Relaxed structures: MgRuGa

In MgRuGa, every Mg atom was replaced by Cd or In. Each began in the structure of MgRuGa, and the atoms and the lattice relaxed within its symmetry.

MgRuGa (Cmcm), relaxed in PBEsol (GPAW):
{"group": "Cmcm", "cell": {"a": 4.382, "b": 9.53, "c": 4.457}, "sites": [["Ga", "4c", 0, 0.378, 0.75], ["Mg", "4c", 0, 0.0863, 0.75], ["Ru", "4c", 0, 0.2426, 0.25]]}

CdRuGa (Cmcm), relaxed in PBEsol (GPAW):
{"group": "Cmcm", "cell": {"a": 4.398, "b": 10.037, "c": 4.492}, "sites": [["Cd", "4c", 0, 0.0776, 0.75], ["Ga", "4c", 0, 0.3649, 0.75], ["Ru", "4c", 0, 0.2379, 0.25]]}

CdRuGa (Cmcm), held on the lattice of MgRuGa, relaxed in r2SCAN (VASP) (doubtful):
{"group": "Cmcm", "cell": {"a": 4.398, "b": 9.504, "c": 4.481}, "sites": [["Cd", "4c", 0, 0.0754, 0.75], ["Ga", "4c", 0, 0.3716, 0.75], ["Ru", "4c", 0, 0.2438, 0.25]]}

CdRuGa (Cmcm), held on the lattice of MgRuGa, relaxed in PBEsol (GPAW):
{"group": "Cmcm", "cell": {"a": 4.382, "b": 9.53, "c": 4.457}, "sites": [["Cd", "4c", 0, 0.0764, 0.75], ["Ga", "4c", 0, 0.3738, 0.75], ["Ru", "4c", 0, 0.2428, 0.25]]}
